Relaxed structures: WMoB4

The amount of C in WMoB4 was varied, by putting it in place of one B atom (site 3 of 4) in cells of 24 and 6 atoms. In each cell the atoms and the lattice relaxed.

WMoB4 (R3m), relaxed in LDA (VASP):
{"group": "R3m", "cell": {"a": 2.987, "c": 20.787}, "sites": [["B", "3a", 0, 0, 0.1818], ["B", "3a", 0, 0, 0.3319], ["B", "3a", 0, 0, 0.6678], ["B", "3a", 0, 0, 0.8182], ["Mo", "3a", 0, 0, 0.9243], ["W", "3a", 0, 0, 0.076]]}

WMoB4 (R3m), relaxed in PBE (CP2K):
{"group": "R3m", "cell": {"a": 3.014, "c": 20.991}, "sites": [["B", "3a", 0, 0, 0.1819], ["B", "3a", 0, 0, 0.332], ["B", "3a", 0, 0, 0.6679], ["B", "3a", 0, 0, 0.8185], ["Mo", "3a", 0, 0, 0.0759], ["W", "3a", 0, 0, 0.9239]]}

C substituting for B (site 3 of 4) in WMoB4 (R3m), 6.25% C, relaxed in LDA (VASP):
{"group": "R3m", "cell": {"a": 5.934, "c": 20.922}, "sites": [["B", "3a", 0, 0, 0.1819], ["B", "3a", 0, 0, 0.3313], ["B", "3a", 0, 0, 0.8186], ["B", "9b", 0.0001, 0.5, 0.8182], ["B", "9b", 0.0072, 0.5036, 0.3313], ["B", "9b", 0.1667, 0.3334, 0.515], ["B", "9b", 0.1668, 0.3335, 0.0013], ["C", "3a", 0, 0, 0.6699], ["Mo", "3a", 0, 0, 0.9242], ["Mo", "9b", 0.0007, 0.5003, 0.9232], ["W", "3a", 0, 0, 0.0761], ["W", "9b", 0.1667, 0.3334, 0.4103]]}

C substituting for B (site 3 of 4) in WMoB4 (R3m), 6.25% C, relaxed in PBE (CP2K):
{"group": "R3m", "cell": {"a": 5.987, "c": 21.142}, "sites": [["B", "3a", 0, 0, 0.1816], ["B", "3a", 0, 0, 0.3316], ["B", "3a", 0, 0, 0.8184], ["B", "9b", 0.0001, 0.5, 0.818], ["B", "9b", 0.007, 0.5035, 0.3316], ["B", "9b", 0.1667, 0.3334, 0.5147], ["B", "9b", 0.1668, 0.3337, 0.0015], ["C", "3a", 0, 0, 0.6707], ["Mo", "3a", 0, 0, 0.924], ["Mo", "9b", 0.0009, 0.5005, 0.9228], ["W", "3a", 0, 0, 0.0761], ["W", "9b", 0.0004, 0.5002, 0.0772]]}

C substituting for B (site 3 of 4) in WMoB4 (R3m), 25% C, relaxed in LDA (VASP):
6
Lattice="2.8484 0 0 -1.4242 -2.4668 0 0 1.6445 -7.5287" pbc="T T T"
C 0 0 -7.372
W 1.424 -0.822 -5.649
B 0 0 -4.087
B 1.424 -0.822 -3.461
Mo 0 0 -1.921
B 1.424 -0.822 -0.096

C substituting for B (site 3 of 4) in WMoB4 (R3m), 25% C, relaxed in PBE (CP2K):
6
Lattice="2.8644 0 0 -1.4322 -2.4806 0 0 1.6538 -7.7249" pbc="T T T"
C 0 0 -7.529
W 1.432 -0.827 -5.773
B 0 0 -4.2
B 1.432 -0.827 -3.573
Mo 0 0 -2.013
B 1.432 -0.827 -0.088
